Relaxed structures: In7As2Sb5

In In7As2Sb5, one As atom in 4 (site 2 of 2) was replaced by S or Se. All runs used one cell of 28 atoms, in which the atoms and the lattice relaxed.

In7As2Sb5 (P1), relaxed in vdW-DF2 (VASP):
28
Lattice="0 -9.4959 0.0028 -10.3305 -2.374 0.002 -5.9795 2.3772 -10.7807" pbc="T T T"
In -5.975 -7.122 -10.712
In -5.975 -2.375 -10.713
As -10.849 -4.744 -9.599
As -10.849 0.004 -9.6
In -12.359 -7.115 -9.329
In -12.359 -2.367 -9.33
Sb -7.136 -7.12 -8.012
Sb -7.136 -2.372 -8.014
In -8.842 0.003 -7.651
In -8.842 -4.744 -7.65
Sb -13.507 -7.123 -6.605
Sb -13.507 -2.375 -6.607
In -4.851 -7.122 -6.145
In -4.851 -2.374 -6.147
As -9.838 -9.495 -5.031
As -9.838 -4.747 -5.033
In -11.325 -7.119 -4.631
In -11.325 -2.371 -4.632
Sb -6.003 -7.119 -3.445
Sb -6.003 -2.371 -3.446
In -7.728 -9.491 -3.226
In -7.728 -4.743 -3.227
Sb -2.167 -4.747 -1.905
Sb -2.167 0 -1.907
In -3.84 -7.12 -1.407
In -3.84 -2.372 -1.409
Sb -8.664 -9.501 -0.42
Sb -8.664 -4.753 -0.421

S substituting for As (site 2 of 2) in In7As2Sb5 (P1), 1 in 4, relaxed in r2SCAN (our DFT code):
28
Lattice="0.0356 -9.1577 -0.0078 -9.8562 -2.2509 0.0056 -5.7124 2.303 -10.325" pbc="T T T"
In -5.728 -2.263 -10.255
In -5.692 -6.879 -10.249
As -10.349 -4.544 -9.21
As -10.37 0.042 -9.191
In -11.761 -6.832 -8.963
In -11.771 -2.26 -8.949
Sb -6.805 -6.842 -7.65
Sb -6.797 -2.261 -7.64
In -8.431 -4.549 -7.347
In -8.443 0.012 -7.341
Sb -12.844 -6.833 -6.34
Sb -12.854 -2.22 -6.329
In -4.587 -6.861 -5.89
In -4.565 -2.279 -5.876
S -9.336 -9.128 -4.829
As -9.352 -4.546 -4.835
In -10.742 -6.818 -4.443
In -10.753 -2.285 -4.436
Sb -5.737 -6.847 -3.317
Sb -5.733 -2.256 -3.311
In -7.361 -9.145 -3.065
In -7.361 -4.549 -3.081
Sb -2.071 -4.574 -1.856
Sb -2.067 0.026 -1.844
In -3.657 -6.867 -1.363
In -3.652 -2.272 -1.353
Sb -8.291 -9.115 -0.388
Sb -8.27 -4.545 -0.396

S substituting for As (site 2 of 2) in In7As2Sb5 (P1), 1 in 4, relaxed in PBEsol (our DFT code):
28
Lattice="0.0383 -9.11 -0.0077 -9.7957 -2.236 0.0043 -5.6798 2.2928 -10.2703" pbc="T T T"
In -5.657 -6.845 -10.186
In -5.697 -2.248 -10.194
As -10.285 -4.518 -9.161
As -10.306 0.043 -9.143
In -11.687 -6.795 -8.929
In -11.698 -2.246 -8.915
Sb -6.762 -6.802 -7.602
Sb -6.749 -2.245 -7.587
In -8.377 -4.52 -7.308
In -8.393 0.015 -7.292
Sb -12.764 -6.796 -6.319
Sb -12.775 -2.201 -6.307
In -4.557 -6.826 -5.853
In -4.525 -2.266 -5.837
S -9.288 -9.076 -4.802
As -9.298 -4.52 -4.811
In -10.681 -6.783 -4.424
In -10.692 -2.267 -4.417
Sb -5.702 -6.81 -3.296
Sb -5.696 -2.24 -3.288
In -7.323 -9.095 -3.054
In -7.314 -4.523 -3.07
Sb -2.058 -4.551 -1.848
Sb -2.05 0.03 -1.835
In -3.633 -6.833 -1.356
In -3.623 -2.256 -1.346
Sb -8.245 -9.065 -0.389
Sb -8.22 -4.52 -0.401

S substituting for As (site 2 of 2) in In7As2Sb5 (P1), 1 in 4, relaxed in vdW-DF2 (VASP):
28
Lattice="0.0405 -9.5543 -0.0063 -10.2901 -2.3448 0.0122 -5.959 2.4068 -10.7788" pbc="T T T"
In -5.931 -7.176 -10.695
In -5.971 -2.357 -10.702
As -10.8 -4.735 -9.607
As -10.819 0.046 -9.595
In -12.28 -7.127 -9.357
In -12.296 -2.353 -9.343
Sb -7.093 -7.125 -7.985
Sb -7.078 -2.356 -7.97
In -8.788 -4.738 -7.663
In -8.791 0.02 -7.664
Sb -13.416 -7.133 -6.622
Sb -13.429 -2.305 -6.611
In -4.794 -7.16 -6.138
In -4.753 -2.378 -6.122
S -9.732 -9.517 -5.039
As -9.755 -4.74 -5.043
In -11.234 -7.12 -4.636
In -11.252 -2.376 -4.626
Sb -5.982 -7.133 -3.456
Sb -5.98 -2.35 -3.452
In -7.672 -9.532 -3.193
In -7.676 -4.741 -3.213
Sb -2.157 -4.775 -1.929
Sb -2.155 0.037 -1.914
In -3.813 -7.163 -1.412
In -3.8 -2.366 -1.414
Sb -8.662 -9.508 -0.403
Sb -8.639 -4.739 -0.415

S substituting for As (site 2 of 2) in In7As2Sb5 (P1), 1 in 4, relaxed in HSE06 (our DFT code) (doubtful: the k-mesh, or the interpolation on it, may be too coarse):
28
Lattice="0.0251 -9.1297 -0.0095 -9.8685 -2.2554 -0.0035 -5.7245 2.2874 -10.3349" pbc="T T T"
In -5.717 -6.865 -10.268
In -5.743 -2.263 -10.272
As -10.37 -4.544 -9.223
As -10.385 0.025 -9.203
In -11.795 -6.824 -8.974
In -11.8 -2.268 -8.958
Sb -6.82 -6.83 -7.67
Sb -6.81 -2.271 -7.658
In -8.453 -4.549 -7.359
In -8.451 0.003 -7.354
Sb -12.874 -6.829 -6.351
Sb -12.878 -2.229 -6.338
In -4.613 -6.846 -5.902
In -4.585 -2.275 -5.887
S -9.35 -9.11 -4.841
As -9.362 -4.543 -4.843
In -10.772 -6.805 -4.456
In -10.78 -2.29 -4.447
Sb -5.748 -6.834 -3.328
Sb -5.744 -2.262 -3.319
In -7.377 -9.122 -3.074
In -7.376 -4.547 -3.084
Sb -2.077 -4.566 -1.855
Sb -2.069 0.024 -1.843
In -3.675 -6.849 -1.369
In -3.662 -2.266 -1.362
Sb -8.306 -9.1 -0.399
Sb -8.278 -4.54 -0.402

Se substituting for As (site 2 of 2) in In7As2Sb5 (P1), 1 in 4, relaxed in r2SCAN (our DFT code):
28
Lattice="0.039 -9.1761 -0.0087 -9.8908 -2.2518 0.0065 -5.7325 2.3086 -10.3585" pbc="T T T"
In -5.698 -6.887 -10.293
In -5.724 -2.273 -10.296
As -10.384 -4.551 -9.245
As -10.421 0.044 -9.232
In -11.796 -6.839 -8.973
In -11.809 -2.267 -8.97
Sb -6.81 -6.838 -7.692
Sb -6.826 -2.275 -7.692
In -8.468 -4.56 -7.379
In -8.442 0.023 -7.448
Sb -12.908 -6.832 -6.359
Sb -12.919 -2.232 -6.354
In -4.601 -6.877 -5.91
In -4.61 -2.283 -5.914
As -9.375 -4.552 -4.852
Se -9.375 -9.137 -4.844
In -10.832 -6.766 -4.441
In -10.847 -2.35 -4.434
Sb -5.733 -6.84 -3.326
Sb -5.736 -2.277 -3.325
In -7.389 -4.558 -3.079
In -7.308 -9.16 -3.026
Sb -2.073 -4.574 -1.839
Sb -2.085 0.017 -1.831
In -3.659 -6.875 -1.365
In -3.673 -2.283 -1.35
Sb -8.297 -9.133 -0.377
Sb -8.291 -4.549 -0.39

Se substituting for As (site 2 of 2) in In7As2Sb5 (P1), 1 in 4, relaxed in PBEsol (our DFT code):
28
Lattice="0.041 -9.128 -0.0083 -9.8324 -2.2376 0.0044 -5.7019 2.2984 -10.3034" pbc="T T T"
In -5.666 -6.853 -10.23
In -5.694 -2.259 -10.235
As -10.324 -4.525 -9.197
As -10.361 0.046 -9.183
In -11.727 -6.802 -8.938
In -11.74 -2.254 -8.934
Sb -6.769 -6.796 -7.643
Sb -6.783 -2.26 -7.641
In -8.393 0.027 -7.401
In -8.418 -4.533 -7.34
Sb -12.833 -6.796 -6.337
Sb -12.843 -2.214 -6.332
In -4.572 -6.843 -5.873
In -4.574 -2.269 -5.876
Se -9.327 -9.086 -4.818
As -9.322 -4.525 -4.828
In -10.774 -6.729 -4.422
In -10.788 -2.332 -4.415
Sb -5.699 -6.801 -3.304
Sb -5.701 -2.263 -3.303
In -7.346 -4.532 -3.065
In -7.269 -9.11 -3.016
Sb -2.061 -4.551 -1.828
Sb -2.069 0.02 -1.821
In -3.636 -6.841 -1.359
In -3.646 -2.267 -1.344
Sb -8.253 -9.084 -0.379
Sb -8.244 -4.523 -0.393

Se substituting for As (site 2 of 2) in In7As2Sb5 (P1), 1 in 4, relaxed in vdW-DF2 (VASP):
28
Lattice="0.0439 -9.5758 -0.0075 -10.3263 -2.3464 0.012 -5.9813 2.4131 -10.8157" pbc="T T T"
In -5.942 -7.189 -10.744
In -5.969 -2.371 -10.749
As -10.837 -4.742 -9.646
As -10.874 0.048 -9.642
In -12.319 -7.133 -9.366
In -12.338 -2.363 -9.366
Sb -7.098 -7.121 -8.031
Sb -7.112 -2.372 -8.028
In -8.791 0.033 -7.782
In -8.83 -4.753 -7.699
Sb -13.485 -7.133 -6.641
Sb -13.494 -2.317 -6.638
In -4.808 -7.182 -6.16
In -4.802 -2.378 -6.167
Se -9.773 -9.532 -5.055
As -9.779 -4.745 -5.062
In -11.325 -7.061 -4.636
In -11.345 -2.447 -4.626
Sb -5.978 -7.126 -3.466
Sb -5.984 -2.376 -3.468
In -7.709 -4.753 -3.207
In -7.61 -9.551 -3.147
Sb -2.162 -4.777 -1.914
Sb -2.173 0.029 -1.905
In -3.817 -7.175 -1.418
In -3.821 -2.376 -1.412
Sb -8.669 -9.533 -0.39
Sb -8.663 -4.744 -0.408

Se substituting for As (site 2 of 2) in In7As2Sb5 (P1), 1 in 4, relaxed in HSE06 (our DFT code) (doubtful: the k-mesh, or the interpolation on it, may be too coarse):
28
Lattice="0.0251 -9.149 -0.0095 -9.9044 -2.2601 -0.0043 -5.7461 2.2922 -10.3715" pbc="T T T"
In -5.727 -6.874 -10.315
In -5.743 -2.273 -10.316
As -10.408 -4.555 -9.259
As -10.437 0.025 -9.247
In -11.835 -6.835 -8.989
In -11.841 -2.277 -8.984
Sb -6.83 -6.833 -7.713
Sb -6.839 -2.288 -7.712
In -8.454 0.008 -7.462
In -8.491 -4.563 -7.393
Sb -12.942 -6.833 -6.373
Sb -12.946 -2.245 -6.367
In -4.632 -6.862 -5.923
In -4.632 -2.279 -5.926
Se -9.394 -9.125 -4.857
As -9.39 -4.553 -4.862
In -10.867 -6.757 -4.456
In -10.875 -2.356 -4.448
Sb -5.748 -6.831 -3.335
Sb -5.749 -2.285 -3.335
In -7.407 -4.558 -3.084
In -7.33 -9.141 -3.035
Sb -2.082 -4.567 -1.839
Sb -2.088 0.014 -1.832
In -3.679 -6.858 -1.372
In -3.686 -2.279 -1.36
Sb -8.315 -9.122 -0.388
Sb -8.302 -4.548 -0.397
